Relaxed structures: GaAlN2

Hydrostatic pressure was applied to GaAlN2. The atoms and the lattice relaxed at each pressure.

GaAlN2 (P3m1), at 3 GPa, relaxed in PBEsol (VASP):
{"group": "P3m1", "cell": {"a": 3.131, "c": 5.07}, "sites": [["Al", "1a", 0, 0, 0.497], ["Ga", "1c", "2/3", "1/3", 0.9994], ["N", "1a", 0, 0, 0.8696], ["N", "1c", "2/3", "1/3", 0.384]]}

GaAlN2 (P3m1), at 6 GPa, relaxed in PBEsol (VASP):
{"group": "P3m1", "cell": {"a": 3.117, "c": 5.045}, "sites": [["Al", "1a", 0, 0, 0.4969], ["Ga", "1c", "2/3", "1/3", 0.9994], ["N", "1a", 0, 0, 0.8696], ["N", "1c", "2/3", "1/3", 0.3841]]}

GaAlN2 (P3m1), at 9 GPa, relaxed in PBEsol (VASP):
{"group": "P3m1", "cell": {"a": 3.103, "c": 5.022}, "sites": [["Al", "1a", 0, 0, 0.4968], ["Ga", "1c", "2/3", "1/3", 0.9994], ["N", "1a", 0, 0, 0.8696], ["N", "1c", "2/3", "1/3", 0.3842]]}

GaAlN2 (P3m1), at 12 GPa, relaxed in PBEsol (VASP):
{"group": "P3m1", "cell": {"a": 3.09, "c": 5.0}, "sites": [["Al", "1a", 0, 0, 0.4967], ["Ga", "1c", "2/3", "1/3", 0.9995], ["N", "1a", 0, 0, 0.8696], ["N", "1c", "2/3", "1/3", 0.3842]]}
